Relaxed structures: FePS3

The amount of Cl in FePS3 was varied, by putting it in place of one S atom (site 1 of 2) in cells of 30 and 10 atoms. In each cell the atoms and the lattice relaxed.

FePS3 (C2/m), spin-polarized, relaxed in rev-vdW-DF2 (VASP):
{"group": "C2/m", "cell": {"a": 5.831, "b": 10.154, "c": 6.566, "beta": 107.09}, "sites": [["Fe", "4g", 0, 0.3303, 0], ["P", "4i", 0.0578, 0, 0.1749], ["S", "4i", 0.2392, 0.5, 0.2465], ["S", "8j", 0.247, 0.3297, 0.7515]]}

Cl substituting for S (site 1 of 2) in FePS3 (C2/m), 5.56% Cl, spin-polarized, relaxed in rev-vdW-DF2 (VASP):
30
Lattice="0.9978 -5.1297 6.3793 0.9978 5.1297 6.3793 -7.7509 0 6.3163" pbc="T T T"
P -0.023 0 1.146
S 0.033 -3.398 4.818
S 0.046 0 4.824
S 0.033 3.398 4.818
S -2.935 -1.738 4.862
S -5.732 0 4.852
S -2.935 1.738 4.862
P -1.943 0 5.296
P -1.736 0 7.486
S -0.9 -1.759 7.993
S -6.761 -1.724 7.953
S -6.761 1.724 7.953
S -0.9 1.759 7.993
Cl -3.771 0 8.056
S -4.845 -1.691 10.981
S -4.845 1.691 10.981
S -1.81 0 11.147
P -3.815 0 11.539
Fe -4.079 -3.169 12.625
Fe -4.079 3.169 12.625
Fe -6.605 -1.832 12.669
Fe -0.91 -1.697 12.743
Fe -0.91 1.697 12.743
Fe -6.605 1.832 12.669
P -3.873 0 13.75
S -2.898 -1.733 14.245
S -5.857 0 14.21
S -2.898 1.733 14.245
S -0.025 0 14.341
P -5.743 0 18.013

Cl substituting for S (site 1 of 2) in FePS3 (C2/m), 16.7% Cl, spin-polarized, relaxed in rev-vdW-DF2 (VASP):
10
Lattice="-5.75 0 -0.1028 -2.875 5.2349 -0.0514 1.8207 0 -6.3641" pbc="T T T"
P -3.774 0 -5.357
S -2.929 1.781 -4.87
S -5.804 3.454 -4.922
Cl -0.025 0 -4.638
S -3.905 3.511 -1.667
S -3.771 0 -1.567
S -1.03 1.723 -1.616
P -0.026 0 -1.105
Fe -2.976 2.012 -0.166
Fe -5.851 3.223 -0.217
